Relaxed structures: Sr2IrRhZn4

Shear strain was applied to Sr2IrRhZn4 between [001] and [100]. The strain is the decrease of the right angle between them, in hundredths of a radian. Indices refer to the conventional cell of the ordered crystal (Amm2). Only the atoms relaxed in the strained cells.

Sr2IrRhZn4 (Amm2), relaxed in HISS:
{"group": "Amm2", "cell": {"a": 7.551, "b": 4.178, "c": 11.018}, "sites": [["Ir", "2b", 0.5, 0, 0.7705], ["Rh", "2a", 0, 0, 0.2277], ["Sr", "2a", 0, 0, 0.9486], ["Sr", "2b", 0.5, 0, 0.0517], ["Zn", "4c", 0.1864, 0, 0.6837], ["Zn", "4c", 0.3154, 0, 0.317]]}

Sr2IrRhZn4 (Amm2), +1.12% shear strain between [001] and [100], relaxed in r2SCAN:
{"group": "Cm", "cell": {"a": 11.061, "b": 4.182, "c": 7.368, "beta": 90.64}, "sites": [["Ir", "2a", 0.2746, 0.5, 0.2512], ["Rh", "2a", 0.2244, 0, 0.7489], ["Sr", "2a", 0.0541, 0, 0.2502], ["Sr", "2a", 0.4464, 0.5, 0.7496], ["Zn", "2a", 0.1783, 0.5, 0.5637], ["Zn", "2a", 0.1796, 0.5, 0.9351], ["Zn", "2a", 0.3206, 0, 0.0649], ["Zn", "2a", 0.3221, 0, 0.4365]]}

Sr2IrRhZn4 (Amm2), +1.12% shear strain between [001] and [100], relaxed in PBEsol:
{"group": "Cm", "cell": {"a": 10.866, "b": 4.164, "c": 7.307, "beta": 90.64}, "sites": [["Ir", "2a", 0.2751, 0.5, 0.2513], ["Rh", "2a", 0.2241, 0, 0.7488], ["Sr", "2a", 0.0555, 0, 0.2501], ["Sr", "2a", 0.4449, 0.5, 0.7497], ["Zn", "2a", 0.1742, 0.5, 0.5634], ["Zn", "2a", 0.1759, 0.5, 0.9353], ["Zn", "2a", 0.3242, 0, 0.0643], ["Zn", "2a", 0.326, 0, 0.4371]]}

Sr2IrRhZn4 (Amm2), +1.12% shear strain between [001] and [100], relaxed in HISS:
{"group": "Cm", "cell": {"a": 11.02, "b": 4.177, "c": 7.552, "beta": 90.64}, "sites": [["Ir", "2a", 0.2705, 0.5, 0.251], ["Rh", "2a", 0.2277, 0, 0.7491], ["Sr", "2a", 0.0516, 0, 0.2501], ["Sr", "2a", 0.4487, 0.5, 0.7496], ["Zn", "2a", 0.1832, 0.5, 0.563], ["Zn", "2a", 0.1844, 0.5, 0.9357], ["Zn", "2a", 0.3163, 0, 0.0661], ["Zn", "2a", 0.3176, 0, 0.4353]]}

Sr2IrRhZn4 (Amm2), +1.12% shear strain between [001] and [100], relaxed in HSE06:
{"group": "Cm", "cell": {"a": 11.041, "b": 4.177, "c": 7.548, "beta": 90.64}, "sites": [["Ir", "2a", 0.2705, 0.5, 0.251], ["Rh", "2a", 0.2281, 0, 0.7491], ["Sr", "2a", 0.0522, 0, 0.2501], ["Sr", "2a", 0.4481, 0.5, 0.7497], ["Zn", "2a", 0.18, 0.5, 0.5626], ["Zn", "2a", 0.1812, 0.5, 0.9361], ["Zn", "2a", 0.3193, 0, 0.065], ["Zn", "2a", 0.3206, 0, 0.4364]]}

Sr2IrRhZn4 (Amm2), +2.25% shear strain between [001] and [100], relaxed in r2SCAN:
{"group": "Cm", "cell": {"a": 11.062, "b": 4.182, "c": 7.368, "beta": 91.29}, "sites": [["Ir", "2a", 0.2745, 0.5, 0.2523], ["Rh", "2a", 0.2245, 0, 0.7479], ["Sr", "2a", 0.0539, 0, 0.2503], ["Sr", "2a", 0.4465, 0.5, 0.7492], ["Zn", "2a", 0.1776, 0.5, 0.5631], ["Zn", "2a", 0.1803, 0.5, 0.9345], ["Zn", "2a", 0.3199, 0, 0.0656], ["Zn", "2a", 0.3228, 0, 0.4371]]}

Sr2IrRhZn4 (Amm2), +2.25% shear strain between [001] and [100], relaxed in PBEsol:
{"group": "Cm", "cell": {"a": 10.867, "b": 4.164, "c": 7.308, "beta": 91.29}, "sites": [["Ir", "2a", 0.275, 0.5, 0.2526], ["Rh", "2a", 0.2242, 0, 0.7476], ["Sr", "2a", 0.0554, 0, 0.2502], ["Sr", "2a", 0.4451, 0.5, 0.7493], ["Zn", "2a", 0.1734, 0.5, 0.5629], ["Zn", "2a", 0.1768, 0.5, 0.9346], ["Zn", "2a", 0.3233, 0, 0.0651], ["Zn", "2a", 0.3269, 0, 0.4378]]}

Sr2IrRhZn4 (Amm2), +2.25% shear strain between [001] and [100], relaxed in HISS:
{"group": "Cm", "cell": {"a": 11.02, "b": 4.177, "c": 7.552, "beta": 91.29}, "sites": [["Ir", "2a", 0.2704, 0.5, 0.2519], ["Rh", "2a", 0.2278, 0, 0.7482], ["Sr", "2a", 0.0515, 0, 0.2503], ["Sr", "2a", 0.4488, 0.5, 0.7493], ["Zn", "2a", 0.1826, 0.5, 0.5625], ["Zn", "2a", 0.185, 0.5, 0.935], ["Zn", "2a", 0.3156, 0, 0.0668], ["Zn", "2a", 0.3182, 0, 0.4359]]}

Sr2IrRhZn4 (Amm2), +2.25% shear strain between [001] and [100], relaxed in HSE06:
{"group": "Cm", "cell": {"a": 11.042, "b": 4.177, "c": 7.548, "beta": 91.29}, "sites": [["Ir", "2a", 0.2704, 0.5, 0.252], ["Rh", "2a", 0.2282, 0, 0.7482], ["Sr", "2a", 0.0521, 0, 0.2502], ["Sr", "2a", 0.4482, 0.5, 0.7494], ["Zn", "2a", 0.1794, 0.5, 0.5621], ["Zn", "2a", 0.1819, 0.5, 0.9354], ["Zn", "2a", 0.3186, 0, 0.0658], ["Zn", "2a", 0.3212, 0, 0.437]]}

Sr2IrRhZn4 (Amm2), +3.38% shear strain between [001] and [100], relaxed in r2SCAN:
{"group": "Cm", "cell": {"a": 11.062, "b": 4.182, "c": 7.369, "beta": 91.94}, "sites": [["Ir", "2a", 0.2742, 0.5, 0.2535], ["Rh", "2a", 0.2248, 0, 0.7468], ["Sr", "2a", 0.0537, 0, 0.2505], ["Sr", "2a", 0.4467, 0.5, 0.7487], ["Zn", "2a", 0.177, 0.5, 0.5627], ["Zn", "2a", 0.181, 0.5, 0.9337], ["Zn", "2a", 0.319, 0, 0.0664], ["Zn", "2a", 0.3234, 0, 0.4377]]}

Sr2IrRhZn4 (Amm2), +3.38% shear strain between [001] and [100], relaxed in PBEsol:
{"group": "Cm", "cell": {"a": 10.868, "b": 4.164, "c": 7.308, "beta": 91.94}, "sites": [["Ir", "2a", 0.2748, 0.5, 0.2538], ["Rh", "2a", 0.2245, 0, 0.7464], ["Sr", "2a", 0.0552, 0, 0.2503], ["Sr", "2a", 0.4453, 0.5, 0.749], ["Zn", "2a", 0.1726, 0.5, 0.5623], ["Zn", "2a", 0.1776, 0.5, 0.9339], ["Zn", "2a", 0.3224, 0, 0.0659], ["Zn", "2a", 0.3277, 0, 0.4384]]}

Sr2IrRhZn4 (Amm2), +3.38% shear strain between [001] and [100], relaxed in HISS:
{"group": "Cm", "cell": {"a": 11.021, "b": 4.177, "c": 7.553, "beta": 91.94}, "sites": [["Ir", "2a", 0.2702, 0.5, 0.2529], ["Rh", "2a", 0.2281, 0, 0.7473], ["Sr", "2a", 0.0513, 0, 0.2505], ["Sr", "2a", 0.4491, 0.5, 0.7489], ["Zn", "2a", 0.182, 0.5, 0.562], ["Zn", "2a", 0.1857, 0.5, 0.9343], ["Zn", "2a", 0.3148, 0, 0.0676], ["Zn", "2a", 0.3188, 0, 0.4365]]}

Sr2IrRhZn4 (Amm2), +3.38% shear strain between [001] and [100], relaxed in HSE06:
{"group": "Cm", "cell": {"a": 11.043, "b": 4.177, "c": 7.549, "beta": 91.94}, "sites": [["Ir", "2a", 0.2703, 0.5, 0.253], ["Rh", "2a", 0.2284, 0, 0.7473], ["Sr", "2a", 0.0519, 0, 0.2503], ["Sr", "2a", 0.4484, 0.5, 0.749], ["Zn", "2a", 0.1789, 0.5, 0.5615], ["Zn", "2a", 0.1825, 0.5, 0.9347], ["Zn", "2a", 0.3178, 0, 0.0666], ["Zn", "2a", 0.3217, 0, 0.4376]]}
